Computed properties of SrPbAlNbO6 (F-43m)

This crystal was derived from Sr2AlNbO6 (Fm-3m) by replacing 50% of the Sr by Pb in an ordered pattern.

How was it computed?
Structure relaxed by HSE06 in the program VASP. Relaxed separately: r2SCAN (VASP) and the machine-learned potential MACE-MPA-0.

Computing times, on virtual CPUs of a shared Intel Xeon server
Method | k-points | One run
HSE06 (VASP) | 3×3×3 | 7.9 min on 4 CPUs
r2SCAN (VASP) | 6×6×6 | 2.2 min on 1 CPU
OFR2 (VASP) | 6×6×6 | 71 s on 1 CPU
LAK (VASP) | 6×6×6 | 2.7 min on 1 CPU
DSH (VASP) | 3×3×3 | 5.1 min on 4 CPUs
G0W0@PBEsol (VASP) | 4×4×4 | 8.5 min on 16 CPUs
evGW@r2SCAN (VASP) | 2×2×2 | 8.3 min on 2 CPUs
G0W0+BSE (VASP) | 6×6×6 | 9.5 min on 16 CPUs
MACE-MPA-0 | n/a | under 1 s on 1 CPU
One run is the wall time to compute the 10-atom cell from scratch, at fixed geometry with those k-points, plus any analysis of its bands, orbitals and charges, which differs between methods. One run of DSH (VASP) leaves out the run for its permittivity. Semilocal runs correct the energies, forces and stresses of HSE06 (VASP) for a coarse k-mesh, and a single run's time leaves them out. The time of a method with +BSE in its name includes its semilocal bands and screening, but not the run whose gap it borrows.

Spin-orbit coupling is left out of the properties listed below, though the crystal holds Pb. The HSE06 k-mesh is coarse, which can put its gap about 0.05 eV off.

Where are the atoms?
The crystal is cubic (F-43m). Its primitive cell in extended XYZ format, in Å:
10
Lattice="0 3.9002 3.9002 3.9002 0 3.9002 3.9002 3.9002 0" pbc="T T T"
O 1.923 3.9 3.9
O 5.877 3.9 3.9
O 3.9 1.923 3.9
O 3.9 5.877 3.9
O 3.9 3.9 1.923
O 3.9 3.9 5.877
Al 0 0 0
Pb 1.95 1.95 1.95
Sr 5.85 5.85 5.85
Nb 3.9 3.9 3.9

Nb has 6 O at 1.98 Å; Al has 6 O at 1.92 Å.

What is known of its stability?
At 0 K, PBEsol in the program Quantum ESPRESSO finds it unstable, with imaginary vibration at the zone centre (down to 35i cm⁻¹).

What does the calculation predict?
Property | Method and value
Band gap (eV) | HSE06 gives 4.30, r2SCAN gives 3.41
Formation energy (eV/atom) | HSE06 gives −2.686, r2SCAN gives −2.881, MACE-MPA-0 gives −2.682
Volume per atom (Å³) | HSE06 gives 11.87, r2SCAN gives 11.95, MACE-MPA-0 gives 12.43
Bulk modulus (GPa) | MACE-MPA-0 gives 162
Harmonic-mean hole mass (m_e) | r2SCAN gives 0.96

In HSE06 the conduction edge is mainly Nb d. evGW@r2SCAN tends to overestimate gaps. The self-consistent evGW@r2SCAN in the program VASP gives a band gap of 4.67 eV. Excitons were added by the Bethe-Salpeter equation (G0W0+BSE, in VASP), on PBEsol bands moved rigidly to the gap of G0W0@PBEsol. In tests, such excitons' binding energies lay up to 35% above those of published calculations. The ions are held still. In a polar crystal their screening weakens the real binding, at times severalfold if it is well under 1 eV. The equation's k-mesh and limited bands can put its refractive index 5% off, or 10% near the absorption edge. Too narrow a borrowed gap puts the excitons too low by as much, and an index too high. In G0W0+BSE, the lowest direct exciton's binding energy is 0.59 eV and the mean refractive index at 589 nm is 2.48. The binding energy counts from the smallest direct gap, and that exciton is dark or weak.